Relaxed structures: BaPbZr2O6

Hydrostatic pressure was applied to BaPbZr2O6. The atoms and the lattice relaxed at each pressure.

BaPbZr2O6 (P4/mmm), at 3 GPa, relaxed in PBEsol (VASP):
{"group": "P4/mmm", "cell": {"a": 4.144, "c": 8.282}, "sites": [["Ba", "1c", 0.5, 0.5, 0], ["O", "1a", 0, 0, 0], ["O", "1b", 0, 0, 0.5], ["O", "4i", 0, 0.5, 0.2515], ["Pb", "1d", 0.5, 0.5, 0.5], ["Zr", "2g", 0, 0, 0.2526]]}

BaPbZr2O6 (P4/mmm), at 6 GPa, relaxed in PBEsol (VASP):
{"group": "P4/mmm", "cell": {"a": 4.122, "c": 8.238}, "sites": [["Ba", "1c", 0.5, 0.5, 0], ["O", "1a", 0, 0, 0], ["O", "1b", 0, 0, 0.5], ["O", "4i", 0, 0.5, 0.2515], ["Pb", "1d", 0.5, 0.5, 0.5], ["Zr", "2g", 0, 0, 0.2525]]}

BaPbZr2O6 (P4/mmm), at 9 GPa, relaxed in PBEsol (VASP):
{"group": "P4/mmm", "cell": {"a": 4.101, "c": 8.196}, "sites": [["Ba", "1c", 0.5, 0.5, 0], ["O", "1a", 0, 0, 0], ["O", "1b", 0, 0, 0.5], ["O", "4i", 0, 0.5, 0.2515], ["Pb", "1d", 0.5, 0.5, 0.5], ["Zr", "2g", 0, 0, 0.2524]]}
